Relaxed structures: Sb2SSeI2

Sheets with different numbers of (010) layers were taken from layered Sb2SSeI2, stacked as in the bulk. Indices refer to the conventional cell of the ordered crystal (Pmc21). Each sheet stands free in vacuum, and its atoms and in-plane lattice relaxed.

A sheet of Sb2SSeI2 (Pmc21), 1 layer, relaxed in PBE+D3(BJ) (VASP):
12
Lattice="8.7453 0 0 0 4.0961 0 0 0 24.7975" pbc="T T F"
I 0.519 0 6.761
Sb 1.134 2.048 8.962
Se 7.278 2.048 9.413
S 1.188 0 10.73
Sb 7.519 0 11.327
I 4.225 2.048 11.278
Sb 3.146 0 13.471
I 8.598 2.048 13.519
S 5.561 0 14.068
Se 2.905 2.048 15.384
Sb 5.506 2.048 15.835
I 4.892 0 18.037

A sheet of Sb2SSeI2 (Pmc21), 2 layers, relaxed in PBE+D3(BJ) (VASP):
24
Lattice="8.5381 0 0 0 4.0924 0 0 0 35.0656" pbc="T T F"
I 0.758 0 6.648
Sb 1.289 2.046 8.872
Se 7.224 2.046 9.261
S 1.32 0 10.649
Sb 7.427 0 11.191
I 4.348 2.046 11.463
I 8.41 2.046 13.351
Sb 3.103 0 13.553
S 5.462 0 14.437
Se 2.667 2.046 15.404
Sb 5.194 2.046 16.166
I 8.295 0 16.828
I 4.026 0 18.237
Sb 0.925 2.046 18.9
Se 6.936 2.046 19.662
S 1.193 0 20.628
Sb 7.372 0 21.513
I 4.141 2.046 21.715
I 0.079 2.046 23.603
Sb 3.158 0 23.875
S 5.589 0 24.417
Se 2.955 2.046 25.804
Sb 5.558 2.046 26.193
I 5.027 0 28.418
